Relaxed structures: GaAlNSb

In GaAlNSb, every N atom was replaced by P or As. Each began in the structure of GaAlNSb, and the atoms and the lattice relaxed within its symmetry.

GaAlNSb (P3m1), unstable to distortion according to a learned potential, relaxed in rVV10 (VASP):
{"group": "P3m1", "cell": {"a": 3.208, "c": 8.9}, "sites": [["Al", "1a", 0, 0, 0.1617], ["Ga", "1b", "1/3", "2/3", 0.4572], ["N", "1a", 0, 0, 0.3757], ["Sb", "1b", "1/3", "2/3", 0.7654]]}

GaAlPSb (P3m1), relaxed in rVV10 (VASP):
{"group": "P3m1", "cell": {"a": 4.163, "c": 6.89}, "sites": [["Al", "1a", 0, 0, 0.0279], ["Ga", "1b", "1/3", "2/3", 0.4824], ["P", "1a", 0, 0, 0.3757], ["Sb", "1b", "1/3", "2/3", 0.8741]]}

GaAlAsSb (P3m1), relaxed in rVV10 (VASP):
{"group": "P3m1", "cell": {"a": 4.256, "c": 7.022}, "sites": [["Al", "1a", 0, 0, 0.0182], ["As", "1a", 0, 0, 0.3757], ["Ga", "1b", "1/3", "2/3", 0.4902], ["Sb", "1b", "1/3", "2/3", 0.8759]]}
